Crystal record: Y2Sc2AlN5 (C2/m)

This crystal was built from Y2Sc2InN5 (C2/m; itself made from ScN by substitution) by replacing In by Al.

Method
VASP relaxed the cell in r2SCAN, with PBE PAW potentials (N, Al, Sc_sv, Y_sv), a 520 eV cutoff, Gaussian smearing of 0.02 eV. A copy was also relaxed with PBEsol (VASP) and the machine-learned potential PET-OMAD-S.

Computing times, on virtual CPUs of a shared server
Method | k-points | One run
r2SCAN (VASP) | 8×8×8 | not given
r2SCAN (GPAW) | 8×8×8 | 49 min on 8 CPUs
PBEsol (VASP) | 8×8×8 | not given
SCAN (VASP) | 8×8×8 | not given
PET-OMAD-S | n/a | under 1 s on 1 CPU
One run is the wall time to compute the 10-atom cell from scratch, at fixed geometry with those k-points, plus any analysis of its bands, orbitals and charges, which differs between methods.

Structure
data_Y2Sc2AlN5
_symmetry_space_group_name_H-M 'C2/m'
_symmetry_Int_Tables_number 12
_cell_length_a 10.788
_cell_length_b 3.279
_cell_length_c 8.005
_cell_angle_alpha 90
_cell_angle_beta 120.11
_cell_angle_gamma 90
loop_
_atom_site_label
_atom_site_fract_x
_atom_site_fract_y
_atom_site_fract_z
N1 0.1921 0 0.7722
N2 0.3996 0 0.5882
N3 0 0 0
Sc1 0.2073 0 0.3125
Y1 0.4038 0 0.1099
Al1 0 0 0.5

Properties
Property | Method and value
Band gap (eV) | r2SCAN gives 0.70, PBEsol gives 0.16
Formation energy (eV/atom) | PBEsol gives −1.707, PET-OMAD-S gives −1.711
Volume per atom (Å³) | r2SCAN gives 12.25, PBEsol gives 12.00, PET-OMAD-S gives 11.96
Bulk modulus (GPa) | PET-OMAD-S gives 176
Harmonic-mean electron mass (m_e) | r2SCAN gives 0.303
Harmonic-mean hole mass (m_e) | r2SCAN gives 0.43

In r2SCAN the gap is indirect; the valence edge is mainly N p; the conduction edge is mainly Y d and Sc d.

Stability
At 0 K, PET-OMAD-S finds it unstable, with imaginary vibration at the zone centre (down to 54i cm⁻¹).